Relaxed structures: In2AlSb3

One point defect at a time was put into In2AlSb3: Al vacancy; In-on-Al antisite; Sb vacancy (next to 4 In). The perfect cell has 24 atoms. Its lattice was held, and the atoms relaxed.

In2AlSb3 (P3m1), relaxed in LDA (Quantum ESPRESSO):
{"group": "P3m1", "cell": {"a": 4.479, "c": 10.938}, "sites": [["Al", "1b", "1/3", "2/3", 0.3321], ["In", "1a", 0, 0, 0.6623], ["In", "1c", "2/3", "1/3", 0.0055], ["Sb", "1a", 0, 0, 0.9162], ["Sb", "1b", "1/3", "2/3", 0.573], ["Sb", "1c", "2/3", "1/3", 0.2609]]}

In2AlSb3 (P3m1), relaxed in PBE+D3 (SIESTA):
{"group": "P3m1", "cell": {"a": 4.576, "c": 11.203}, "sites": [["Al", "1c", "2/3", "1/3", 0.3324], ["In", "1a", 0, 0, 0.0061], ["In", "1b", "1/3", "2/3", 0.662], ["Sb", "1a", 0, 0, 0.2614], ["Sb", "1b", "1/3", "2/3", 0.9159], ["Sb", "1c", "2/3", "1/3", 0.5722]]}

A neutral Al vacancy in In2AlSb3 (P3m1), 24-atom cell, relaxed in LDA (Quantum ESPRESSO):
{"group": "P3m1", "cell": {"a": 8.958, "c": 10.938}, "sites": [["Al", "3d", 0.0055, 0.5027, 0.6675], ["In", "1b", "1/3", "2/3", 0.3337], ["In", "1c", "2/3", "1/3", 0.9999], ["In", "3d", 0.1645, 0.329, 0.9808], ["In", "3d", 0.3063, 0.1532, 0.3461], ["Sb", "1a", 0, 0, 0.5013], ["Sb", "1b", "1/3", "2/3", 0.0739], ["Sb", "1c", "2/3", "1/3", 0.739], ["Sb", "3d", 0.1577, 0.3154, 0.723], ["Sb", "3d", 0.3262, 0.1631, 0.0872], ["Sb", "3d", 0.5017, 0.0034, 0.4235]]}

A neutral In-on-Al antisite in In2AlSb3 (P3m1), 24-atom cell, relaxed in LDA (Quantum ESPRESSO):
{"group": "P3m1", "cell": {"a": 8.958, "c": 10.938}, "sites": [["Al", "3d", 0.5001, 0.0001, 0.668], ["In", "1a", 0, 0, 0.6674], ["In", "1b", "1/3", "2/3", 0.3414], ["In", "1c", "2/3", "1/3", 0.9911], ["In", "3d", 0.1677, 0.3354, 0.9974], ["In", "3d", 0.3365, 0.1683, 0.335], ["Sb", "1a", 0, 0, 0.4148], ["Sb", "1b", "1/3", "2/3", 0.0889], ["Sb", "1c", "2/3", "1/3", 0.7373], ["Sb", "3d", 0.1723, 0.3445, 0.7432], ["Sb", "3d", 0.3351, 0.1676, 0.0818], ["Sb", "3d", 0.5004, 0.0008, 0.4276]]}

A neutral In-on-Al antisite in In2AlSb3 (P3m1), 24-atom cell, relaxed in PBE+D3 (SIESTA):
{"group": "P3m1", "cell": {"a": 9.152, "c": 11.203}, "sites": [["Al", "3d", 0.5001, 0.0001, 0.6678], ["In", "1a", 0, 0, 0.6673], ["In", "1b", "1/3", "2/3", 0.3421], ["In", "1c", "2/3", "1/3", 0.9904], ["In", "3d", 0.1679, 0.3358, 0.9968], ["In", "3d", 0.3367, 0.1684, 0.3351], ["Sb", "1a", 0, 0, 0.4149], ["Sb", "1b", "1/3", "2/3", 0.0897], ["Sb", "1c", "2/3", "1/3", 0.7369], ["Sb", "3d", 0.1728, 0.3455, 0.7427], ["Sb", "3d", 0.3351, 0.1676, 0.0819], ["Sb", "3d", 0.5004, 0.0008, 0.4286]]}

A neutral Sb vacancy (next to 4 In) in In2AlSb3 (P3m1), 24-atom cell, relaxed in LDA (Quantum ESPRESSO):
{"group": "P3m1", "cell": {"a": 8.958, "c": 10.938}, "sites": [["Al", "1c", "2/3", "1/3", 0.6802], ["Al", "3d", 0.1624, 0.3247, 0.6618], ["In", "1a", 0, 0, 0.2329], ["In", "1b", "1/3", "2/3", 0.9887], ["In", "3d", 0.0116, 0.5058, 0.3489], ["In", "3d", 0.3135, 0.1568, 0.0154], ["Sb", "1b", "1/3", "2/3", 0.7261], ["Sb", "1c", "2/3", "1/3", 0.4325], ["Sb", "3d", 0.0039, 0.5019, 0.0911], ["Sb", "3d", 0.1491, 0.2982, 0.4157], ["Sb", "3d", 0.3279, 0.1639, 0.7522]]}

A neutral Sb vacancy (next to 4 In) in In2AlSb3 (P3m1), 24-atom cell, relaxed in PBE+D3 (SIESTA):
{"group": "P3m1", "cell": {"a": 9.152, "c": 11.203}, "sites": [["Al", "1c", "2/3", "1/3", 0.6756], ["Al", "3d", 0.1634, 0.3267, 0.6616], ["In", "1a", 0, 0, 0.2495], ["In", "1b", "1/3", "2/3", 0.9869], ["In", "3d", 0.0114, 0.5057, 0.3533], ["In", "3d", 0.3258, 0.1629, 0.0078], ["Sb", "1b", "1/3", "2/3", 0.7266], ["Sb", "1c", "2/3", "1/3", 0.4312], ["Sb", "3d", 0.0061, 0.503, 0.0939], ["Sb", "3d", 0.1511, 0.3022, 0.4188], ["Sb", "3d", 0.3291, 0.1646, 0.7468]]}
